Relaxed structures: PbB2GeO6

In PbB2GeO6, one B atom in 8 was replaced by Si or Zn. All runs used one cell of 40 atoms, in which the atoms and the lattice relaxed.

Si substituting for B in PbB2GeO6 (R-3), 1 in 8, relaxed in PBEsol (GPAW):
{"group": "R3", "cell": {"a": 9.651, "c": 17.1}, "sites": [["B", "3a", 0, 0, 0.2255], ["B", "9b", 0.1647, 0.3531, 0.5621], ["B", "9b", 0.1666, 0.8318, 0.1042], ["Ge", "3a", 0, 0, 0.4996], ["Ge", "9b", 0.1714, 0.3432, 0.829], ["O", "9b", 0.0052, 0.3023, 0.899], ["O", "9b", 0.0118, 0.7055, 0.0993], ["O", "9b", 0.0144, 0.2016, 0.0984], ["O", "9b", 0.0388, 0.1701, 0.7645], ["O", "9b", 0.0584, 0.8479, 0.58], ["O", "9b", 0.1533, 0.1332, 0.2277], ["O", "9b", 0.1735, 0.1546, 0.8807], ["O", "9b", 0.1819, 0.0374, 0.4355], ["Pb", "3a", 0, 0, 0.0171], ["Pb", "9b", 0.1751, 0.354, 0.3345], ["Si", "3a", 0, 0, 0.8133]]}

Zn substituting for B in PbB2GeO6 (R-3), 1 in 8, spin-polarized, relaxed in PBEsol (GPAW):
{"group": "R3", "cell": {"a": 9.698, "c": 16.551}, "sites": [["B", "3a", 0, 0, 0.2298], ["B", "9b", 0.1614, 0.335, 0.559], ["B", "9b", 0.1679, 0.3368, 0.1038], ["Ge", "3a", 0, 0, 0.4988], ["Ge", "9b", 0.1719, 0.8277, 0.8314], ["O", "9b", 0.0162, 0.7077, 0.0987], ["O", "9b", 0.0175, 0.2027, 0.0999], ["O", "9b", 0.0371, 0.3647, 0.5668], ["O", "9b", 0.0469, 0.8665, 0.5661], ["O", "9b", 0.0516, 0.1877, 0.7571], ["O", "9b", 0.1483, 0.6835, 0.5567], ["O", "9b", 0.154, 0.1288, 0.2326], ["O", "9b", 0.1779, 0.0351, 0.4341], ["Pb", "3a", 0, 0, 0.0123], ["Pb", "9b", 0.18, 0.8195, 0.3402], ["Zn", "3a", 0, 0, 0.8197]]}
